Relaxed structures: BiVO4

Biaxial strain was applied to BiVO4 in the (110) plane. Positive strain is tensile. The atoms and the rest of the lattice relaxed, so that the only stress is the imposed one.

BiVO4 (I41/a), -3% biaxial strain in the (110) plane, relaxed in r2SCAN (our DFT code):
{"group": "C2/c", "cell": {"a": 7.025, "b": 11.273, "c": 5.041, "beta": 132.29}, "sites": [["Bi", "4e", 0, 0.1253, 0.25], ["O", "8f", 0.1408, 0.2934, 0.641], ["O", "8f", 0.2449, 0.4545, 0.1366], ["V", "4e", 0, 0.3786, 0.75]]}

BiVO4 (I41/a), -3% biaxial strain in the (110) plane, relaxed in PBEsol (our DFT code):
{"group": "C2/c", "cell": {"a": 7.006, "b": 11.229, "c": 5.028, "beta": 132.27}, "sites": [["Bi", "4e", 0, 0.1247, 0.25], ["O", "8f", 0.1409, 0.2936, 0.6423], ["O", "8f", 0.2463, 0.4554, 0.1416], ["V", "4e", 0, 0.3799, 0.75]]}

BiVO4 (I41/a), -3% biaxial strain in the (110) plane, relaxed in r2SCAN+rVV10 (our DFT code):
{"group": "C2/c", "cell": {"a": 7.005, "b": 11.219, "c": 5.023, "beta": 132.24}, "sites": [["Bi", "4e", 0, 0.1251, 0.25], ["O", "8f", 0.1413, 0.2932, 0.6422], ["O", "8f", 0.2452, 0.455, 0.1394], ["V", "4e", 0, 0.3792, 0.75]]}

BiVO4 (I41/a), -3% biaxial strain in the (110) plane, relaxed in optB88-vdW (CP2K):
{"group": "C2/c", "cell": {"a": 7.107, "b": 11.515, "c": 5.101, "beta": 132.34}, "sites": [["Bi", "4e", 0, 0.1254, 0.75], ["O", "8f", 0.1401, 0.2938, 0.1413], ["O", "8f", 0.2437, 0.4539, 0.6338], ["V", "4e", 0, 0.3783, 0.25]]}

BiVO4 (I41/a), -1.5% biaxial strain in the (110) plane, relaxed in r2SCAN (our DFT code):
{"group": "C2/c", "cell": {"a": 7.134, "b": 11.447, "c": 5.08, "beta": 133.7}, "sites": [["Bi", "4e", 0, 0.1253, 0.25], ["O", "8f", 0.1404, 0.2946, 0.6405], ["O", "8f", 0.2468, 0.4539, 0.1365], ["V", "4e", 0, 0.3763, 0.75]]}

BiVO4 (I41/a), -1.5% biaxial strain in the (110) plane, relaxed in PBEsol (our DFT code):
{"group": "C2/c", "cell": {"a": 7.114, "b": 11.402, "c": 5.068, "beta": 133.71}, "sites": [["Bi", "4e", 0, 0.1248, 0.25], ["O", "8f", 0.1406, 0.2945, 0.641], ["O", "8f", 0.2479, 0.4547, 0.1393], ["V", "4e", 0, 0.3769, 0.75]]}

BiVO4 (I41/a), -1.5% biaxial strain in the (110) plane, relaxed in r2SCAN+rVV10 (our DFT code):
{"group": "C2/c", "cell": {"a": 7.113, "b": 11.392, "c": 5.064, "beta": 133.68}, "sites": [["Bi", "4e", 0, 0.1251, 0.25], ["O", "8f", 0.1409, 0.2943, 0.6413], ["O", "8f", 0.247, 0.4545, 0.1381], ["V", "4e", 0, 0.3766, 0.75]]}

BiVO4 (I41/a), -1.5% biaxial strain in the (110) plane, relaxed in optB88-vdW (CP2K):
{"group": "C2/c", "cell": {"a": 7.217, "b": 11.693, "c": 5.14, "beta": 133.73}, "sites": [["Bi", "4e", 0, 0.1253, 0.75], ["O", "8f", 0.1395, 0.2951, 0.1409], ["O", "8f", 0.2454, 0.4536, 0.634], ["V", "4e", 0, 0.3763, 0.25]]}

BiVO4 (I41/a), +1.5% biaxial strain in the (110) plane, relaxed in r2SCAN (our DFT code):
{"group": "C2/c", "cell": {"a": 7.158, "b": 11.796, "c": 5.071, "beta": 133.56}, "sites": [["Bi", "4e", 0, 0.3707, 0.25], ["O", "8f", 0.1416, 0.2062, 0.6366], ["O", "8f", 0.2435, 0.0503, 0.1271], ["V", "4e", 0, 0.1269, 0.75]]}

BiVO4 (I41/a), +1.5% biaxial strain in the (110) plane, relaxed in PBEsol (our DFT code):
{"group": "C2/c", "cell": {"a": 7.128, "b": 11.75, "c": 5.077, "beta": 133.79}, "sites": [["Bi", "4e", 0, 0.1251, 0.25], ["O", "8f", 0.1391, 0.296, 0.6376], ["O", "8f", 0.2485, 0.4525, 0.1362], ["V", "4e", 0, 0.3759, 0.75]]}

BiVO4 (I41/a), +1.5% biaxial strain in the (110) plane, relaxed in r2SCAN+rVV10 (our DFT code):
{"group": "C2/c", "cell": {"a": 7.129, "b": 11.739, "c": 5.068, "beta": 133.69}, "sites": [["Bi", "4e", 0, 0.3735, 0.25], ["O", "8f", 0.1403, 0.205, 0.6377], ["O", "8f", 0.2465, 0.0483, 0.1331], ["V", "4e", 0, 0.1251, 0.75]]}

BiVO4 (I41/a), +1.5% biaxial strain in the (110) plane, relaxed in optB88-vdW (CP2K):
{"group": "C2/c", "cell": {"a": 7.236, "b": 12.05, "c": 5.142, "beta": 133.68}, "sites": [["Bi", "4e", 0, 0.3728, 0.25], ["O", "8f", 0.1396, 0.2046, 0.638], ["O", "8f", 0.2441, 0.0496, 0.1286], ["V", "4e", 0, 0.1258, 0.75]]}

BiVO4 (I41/a), +3% biaxial strain in the (110) plane, relaxed in r2SCAN (our DFT code):
{"group": "C2/c", "cell": {"a": 7.119, "b": 11.97, "c": 5.043, "beta": 132.34}, "sites": [["Bi", "4e", 0, 0.3644, 0.25], ["O", "8f", 0.1439, 0.2095, 0.6331], ["O", "8f", 0.2366, 0.0545, 0.1132], ["V", "4e", 0, 0.1299, 0.75]]}

BiVO4 (I41/a), +3% biaxial strain in the (110) plane, relaxed in PBEsol (our DFT code):
{"group": "C2/c", "cell": {"a": 7.048, "b": 11.923, "c": 5.05, "beta": 132.57}, "sites": [["Bi", "4e", 0, 0.373, 0.25], ["O", "8f", 0.14, 0.2051, 0.6347], ["O", "8f", 0.2456, 0.0501, 0.1288], ["V", "4e", 0, 0.1248, 0.75]]}

BiVO4 (I41/a), +3% biaxial strain in the (110) plane, relaxed in r2SCAN+rVV10 (our DFT code):
{"group": "C2/c", "cell": {"a": 7.066, "b": 11.913, "c": 5.026, "beta": 132.3}, "sites": [["Bi", "4e", 0, 0.1323, 0.25], ["O", "8f", 0.1424, 0.2916, 0.6332], ["O", "8f", 0.2401, 0.4473, 0.1189], ["V", "4e", 0, 0.3719, 0.75]]}

BiVO4 (I41/a), +3% biaxial strain in the (110) plane, relaxed in optB88-vdW (CP2K):
{"group": "C2/c", "cell": {"a": 7.175, "b": 12.228, "c": 5.107, "beta": 132.4}, "sites": [["Bi", "4e", 0, 0.3678, 0.25], ["O", "8f", 0.1407, 0.2066, 0.6338], ["O", "8f", 0.2396, 0.0533, 0.1173], ["V", "4e", 0, 0.1275, 0.75]]}

BiVO4 (I41/a), +3% biaxial strain in the (110) plane, other dimensions held, relaxed in r2SCAN (our DFT code) (doubtful: two programs disagree under PBEsol):
{"group": "C2/c", "cell": {"a": 7.243, "b": 11.97, "c": 5.199, "beta": 134.15}, "sites": [["Bi", "4e", 0, 0.1126, 0.25], ["O", "8f", 0.1328, 0.3057, 0.6463], ["O", "8f", 0.2435, 0.0419, 0.8455], ["V", "4e", 0, 0.3846, 0.75]]}

BiVO4 (I41/a), +3% biaxial strain in the (110) plane, other dimensions held, relaxed in PBEsol (our DFT code) (doubtful: two programs disagree under PBEsol):
{"group": "C2/c", "cell": {"a": 7.223, "b": 11.923, "c": 5.185, "beta": 134.15}, "sites": [["Bi", "4e", 0, 0.1156, 0.25], ["O", "8f", 0.1343, 0.3036, 0.6441], ["O", "8f", 0.2449, 0.0433, 0.849], ["V", "4e", 0, 0.3828, 0.75]]}

BiVO4 (I41/a), +3% biaxial strain in the (110) plane, other dimensions held, relaxed in r2SCAN+rVV10 (our DFT code):
{"group": "C2/c", "cell": {"a": 7.221, "b": 11.913, "c": 5.184, "beta": 134.15}, "sites": [["Bi", "4e", 0, 0.3847, 0.25], ["O", "8f", 0.1339, 0.1965, 0.6442], ["O", "8f", 0.245, 0.4569, 0.8494], ["V", "4e", 0, 0.1173, 0.75]]}

BiVO4 (I41/a), +3% biaxial strain in the (110) plane, other dimensions held, relaxed in optB88-vdW (CP2K):
{"group": "C2/c", "cell": {"a": 7.327, "b": 12.228, "c": 5.26, "beta": 134.15}, "sites": [["Bi", "4e", 0, 0.1159, 0.25], ["O", "8f", 0.1337, 0.3038, 0.6436], ["O", "8f", 0.2481, 0.045, 0.8552], ["V", "4e", 0, 0.3814, 0.75]]}
